Crystal record: SrCoO2 (P3121)

This crystal was built from BaCoO2 (P3121) by replacing Ba by Sr.

Structure relaxed by LDA in our DFT code. Also run on that structure: r2SCAN (our DFT code) and PBE (VASP). Relaxed separately: the machine-learned potential PET-OMat-S.

Computing times, on virtual CPUs of a shared Intel Xeon (Granite Rapids) server
Method | k-points | One run
LDA (our DFT code) | 6×6×5 | 52 s on 1 CPU
PBE (VASP) | 6×6×5 | not given
r2SCAN (our DFT code) | 6×6×5 | 4 min on 2 CPUs
PET-OMat-S | n/a | under 1 s on 1 CPU
One run is the wall time to compute the 12-atom cell from scratch, at fixed geometry with those k-points, plus any analysis of its bands, orbitals and charges, which differs between methods.

The density of states is a broadened average over interpolated bands, and can be 20% or more from the value at the Fermi level itself. LDA often misses the gap of magnetic compounds like this one. Bulk SrCoO2 was computed with parallel spins. At its relaxed geometry under LDA, the lower of two antiparallel starts ends within 15 meV per magnetic atom, so the true order is left open.

Formation energy (eV/atom): LDA gives −1.940
Spin moment per atom (μB): LDA gives 0.74, r2SCAN gives 0.75, PBE gives 0.75
Volume per atom (Å³): LDA gives 13.68, PET-OMat-S gives 15.73
Bulk modulus (GPa): PET-OMat-S gives 89
Density of states within 0.4 eV of E_F (states/eV per atom): LDA gives 0.67, r2SCAN gives 0.31, PBE gives 0.55

It has no band gap in LDA, and the states at the Fermi level are mainly Co d. In VASP, LDA gives a density of states within 0.4 eV of E_F of 0.74 states/eV per atom.

At 0 K, PET-OMat-S finds no imaginary vibration at the zone centre.

The crystal is trigonal (P3121). Its primitive cell in POSCAR format:
SrCoO2
1.0
5.4216 0 0
-2.7108 4.6952 0
0 0 6.4491
O Co Sr
6 3 3
Direct
0.1133 0.4383 0.8708
0.5617 0.675 0.2042
0.325 0.8867 0.5375
0.675 0.5617 0.7958
0.8867 0.325 0.4625
0.4383 0.1133 0.1292
0.6249 0 0.3333
0 0.6249 0.6667
0.3751 0.3751 0
0.6525 0 0.8333
0 0.6525 0.1667
0.3475 0.3475 0.5